Crystal record: Ti2WHf3 (P4/mmm)

Ti2WHf3 was derived from Ti2WMn3 (P4/mmm) by replacing Mn by Hf.

We optimised the atoms and lattice with plane-wave r2SCAN in our DFT code, keeping the symmetry. We then ran PBEsol+SOC (VASP) on the result. For comparison we relaxed it with the hybrid HSE06 (our DFT code) and PBEsol (our DFT code).

Computing times, on virtual CPUs of a shared AMD EPYC server
Method | k-points | One run
r2SCAN (our DFT code) | 11×11×4 | 51 s on 1 CPU
r2SCAN (VASP) | 11×11×4 | not given
PBEsol (our DFT code) | 11×11×4 | 39 s on 1 CPU
PBEsol+SOC (VASP) | 11×11×4 | not given
r2SCAN (our DFT code, second run) | 11×11×4 | 39 s on 1 CPU
HSE06 (our DFT code) | 9×9×3 | 64 s on 4 CPUs
HSEsol (our DFT code) | 9×9×3 | 1.8 min on 4 CPUs
HSE06 (VASP) | 10×10×4 | not given
PBEsol+DMFT (w2dynamics) | 12×12×4 | not given
One run is the wall time to compute the 6-atom cell from scratch, at fixed geometry with those k-points, plus any analysis of its bands, orbitals and charges, which differs between methods. HSE06 (VASP) takes its exact exchange from every second k-point along each axis. DMFT's k-points and times are for primitive cells, which can have fewer atoms, and one run covers its bands and all the iterations of its loop.

A machine-learned potential finds that this structure, once disturbed, distorts and gains at least 26 meV per atom. HSE06 tends to make a metal's bands too wide and its moments too large, so a GGA is often nearer to measurement. The density of states is a broadened average over interpolated bands, and can be 20% or more from the value at the Fermi level itself.

data_Ti2WHf3
_symmetry_space_group_name_H-M 'P4/mmm'
_symmetry_Int_Tables_number 123
_cell_length_a 3.297
_cell_length_b 3.297
_cell_length_c 10.746
_cell_angle_alpha 90
_cell_angle_beta 90
_cell_angle_gamma 90
loop_
_atom_site_label
_atom_site_fract_x
_atom_site_fract_y
_atom_site_fract_z
Ti1 0 0 0.3256
Hf1 0.5 0.5 0.5
Hf2 0.5 0.5 0.1498
W1 0 0 0

Property | Method and value
Formation energy (eV/atom) | r2SCAN gives 0.157, HSE06 gives 0.227, PBEsol gives 0.133
Volume per atom (Å³) | r2SCAN gives 19.47, HSE06 gives 19.73, PBEsol gives 18.78
Bulk modulus (GPa) | PBEsol gives 123
Density of states at E_F (states/eV per atom) | r2SCAN gives 1.69, HSE06 gives 1.27, PBEsol gives 1.87, PBEsol+SOC gives 1.88
Highest phonon at Γ (cm⁻¹) | PBEsol gives 178

It has no band gap in r2SCAN, and the states at the Fermi level are mainly Ti d and Hf d. It has none in HSE06 or HSEsol either. Dynamical mean-field theory (PBEsol+DMFT in w2dynamics; U = 3.7 eV and J = 0.57 eV on Ti d) describes the paramagnet at 600 K. Such results depend on U and J. The paramagnet is a Fermi liquid. It has a mass enhancement of 1.2 and no large unscreened d moment.

At 0 K, PBEsol finds no imaginary vibration at the zone centre, though the machine-learned potential MACE-MPA-0 finds it unstable, with imaginary vibration in a supercell of 24 atoms (down to 128i cm⁻¹). In r2SCAN it is unstable against its elements.